Relaxed structures: MoP

Biaxial strain was applied to MoP in the (0001) plane. Positive strain is tensile. The atoms and the rest of the lattice relaxed, so that the only stress is the imposed one.

MoP (P-6m2), -2% biaxial strain in the (0001) plane, relaxed in PBE (GPAW):
{"group": "P-6m2", "cell": {"a": 3.178, "c": 3.238}, "sites": [["Mo", "1e", "2/3", "1/3", 0], ["P", "1b", 0, 0, 0.5]]}

MoP (P-6m2), -1% biaxial strain in the (0001) plane, relaxed in PBE (GPAW):
{"group": "P-6m2", "cell": {"a": 3.211, "c": 3.216}, "sites": [["Mo", "1e", "2/3", "1/3", 0], ["P", "1b", 0, 0, 0.5]]}

MoP (P-6m2), +1% biaxial strain in the (0001) plane, relaxed in PBE (GPAW):
{"group": "P-6m2", "cell": {"a": 3.275, "c": 3.177}, "sites": [["Mo", "1e", "2/3", "1/3", 0], ["P", "1b", 0, 0, 0.5]]}

MoP (P-6m2), +2% biaxial strain in the (0001) plane, relaxed in PBE (GPAW):
{"group": "P-6m2", "cell": {"a": 3.308, "c": 3.158}, "sites": [["Mo", "1e", "2/3", "1/3", 0], ["P", "1b", 0, 0, 0.5]]}

MoP (P-6m2), +2% biaxial strain in the (0001) plane, other dimensions held, relaxed in PBE (GPAW):
{"group": "P-6m2", "cell": {"a": 3.308, "c": 3.196}, "sites": [["Mo", "1e", "2/3", "1/3", 0], ["P", "1b", 0, 0, 0.5]]}
